Relaxed structures: Ca4SnTe5

The amount of Sr in Ca4SnTe5 was varied, by putting it in place of one Ca atom (site 1 of 2) in cells of 50, 20 and 10 atoms. In each cell the atoms and the lattice relaxed.

Sr substituting for Ca (site 1 of 2) in Ca4SnTe5 (I4/mmm), 5% Sr, relaxed in r2SCAN (VASP):
{"group": "I4", "cell": {"a": 10.139, "c": 32.075}, "sites": [["Ca", "2a", 0, 0, 0.2011], ["Ca", "2a", 0, 0, 0.4001], ["Ca", "2a", 0, 0, 0.5995], ["Ca", "8c", 0.1, 0.3008, 0.1], ["Ca", "8c", 0.1, 0.3012, 0.8996], ["Ca", "8c", 0.1002, 0.2998, 0.7], ["Ca", "8c", 0.1021, 0.2984, 0.5003], ["Sn", "2a", 0, 0, 0.7993], ["Sn", "8c", 0.1003, 0.3002, 0.2999], ["Sr", "2a", 0, 0, 0.0002], ["Te", "2a", 0, 0, 0.1023], ["Te", "2a", 0, 0, 0.3005], ["Te", "2a", 0, 0, 0.5], ["Te", "2a", 0, 0, 0.6992], ["Te", "2a", 0, 0, 0.8976], ["Te", "8c", 0.1, 0.3004, 0.2002], ["Te", "8c", 0.1, 0.3002, 0.7999], ["Te", "8c", 0.1007, 0.2999, 0.6001], ["Te", "8c", 0.1008, 0.2998, 0.4], ["Te", "8c", 0.1014, 0.3067, 0]]}

Sr substituting for Ca (site 1 of 2) in Ca4SnTe5 (I4/mmm), 5% Sr, relaxed in PBEsol (VASP):
{"group": "I4", "cell": {"a": 10.002, "c": 31.62}, "sites": [["Ca", "2a", 0, 0, 0.6012], ["Ca", "2a", 0, 0, 0.8002], ["Ca", "2a", 0, 0, 0.9994], ["Ca", "8c", 0.0999, 0.3008, 0.5], ["Ca", "8c", 0.1, 0.301, 0.2997], ["Ca", "8c", 0.1002, 0.2999, 0.0999], ["Ca", "8c", 0.1025, 0.2982, 0.9003], ["Sn", "2a", 0, 0, 0.199], ["Sn", "8c", 0.1002, 0.3002, 0.7], ["Sr", "2a", 0, 0, 0.4002], ["Te", "2a", 0, 0, 0.0992], ["Te", "2a", 0, 0, 0.2975], ["Te", "2a", 0, 0, 0.5024], ["Te", "2a", 0, 0, 0.7006], ["Te", "2a", 0, 0, 0.9], ["Te", "8c", 0.1, 0.3003, 0.6003], ["Te", "8c", 0.1, 0.3001, 0.1999], ["Te", "8c", 0.1007, 0.2999, 0], ["Te", "8c", 0.1007, 0.2998, 0.7999], ["Te", "8c", 0.1012, 0.3072, 0.4]]}

Sr substituting for Ca (site 1 of 2) in Ca4SnTe5 (I4/mmm), 12.5% Sr, relaxed in r2SCAN (VASP):
20
Lattice="-4.5359 4.5359 0 -4.5361 -4.5361 0 2.268 2.268 16.1181" pbc="T T T"
Te -2.268 -2.268 0.005
Te 0 0 3.143
Ca -2.268 -2.268 3.216
Te -4.536 0 3.235
Ca -2.268 2.268 3.208
Te -2.268 -2.268 6.448
Te -2.268 2.268 6.449
Ca -4.536 0 6.458
Sr 0 0 6.458
Ca -2.268 -2.268 9.677
Te -4.536 0 9.664
Ca -2.268 2.268 9.682
Te 0 0 9.753
Te -2.268 -2.268 12.877
Ca -4.536 0 12.884
Ca 0 0 12.921
Te -2.268 2.268 12.905
Sn -2.268 -2.268 16.1
Te -4.536 0 16.107
Sn -2.268 2.268 16.11

Sr substituting for Ca (site 1 of 2) in Ca4SnTe5 (I4/mmm), 12.5% Sr, relaxed in PBEsol (VASP):
20
Lattice="-4.4747 4.4747 0 -4.4748 -4.4748 0 2.2374 2.2374 15.8924" pbc="T T T"
Te -2.237 -2.237 0.008
Te 0 0 3.098
Ca -2.237 -2.237 3.177
Te -4.475 0 3.188
Ca -2.237 2.237 3.168
Te -2.237 -2.237 6.359
Ca -4.475 0 6.368
Sr 0 0 6.368
Te -2.237 2.237 6.361
Ca -2.237 -2.237 9.537
Te -4.475 0 9.527
Ca -2.237 2.237 9.546
Te 0 0 9.617
Te -2.237 -2.237 12.695
Ca -4.475 0 12.699
Ca 0 0 12.741
Te -2.237 2.237 12.725
Sn -2.237 -2.237 15.865
Te -4.475 0 15.88
Sn -2.237 2.237 15.89

Sr substituting for Ca (site 1 of 2) in Ca4SnTe5 (I4/mmm), 25% Sr, relaxed in r2SCAN (VASP):
10
Lattice="0 -4.5671 0 -4.5671 0 0 2.2835 -2.2835 -16.1835" pbc="T T T"
Ca 0 -4.567 -12.985
Te -2.284 -2.284 -13.027
Te 0 -4.567 -9.711
Sr -2.284 -2.284 -9.699
Ca 0 -4.567 -6.441
Te -2.284 -2.284 -6.394
Te 0 -4.567 -3.236
Ca -2.284 -2.284 -3.21
Sn 0 -4.567 -0.025
Te -2.284 -2.284 -0.006

Sr substituting for Ca (site 1 of 2) in Ca4SnTe5 (I4/mmm), 25% Sr, relaxed in PBEsol (VASP):
10
Lattice="0 -4.5045 0 -4.5045 0 0 2.2523 -2.2523 -15.9564" pbc="T T T"
Ca 0 -4.505 -12.794
Te -2.252 -2.252 -12.845
Te 0 -4.505 -9.574
Sr -2.252 -2.252 -9.564
Ca 0 -4.505 -6.356
Te -2.252 -2.252 -6.304
Te 0 -4.505 -3.193
Ca -2.252 -2.252 -3.166
Sn 0 -4.505 -0.028
Te -2.252 -2.252 -0.003
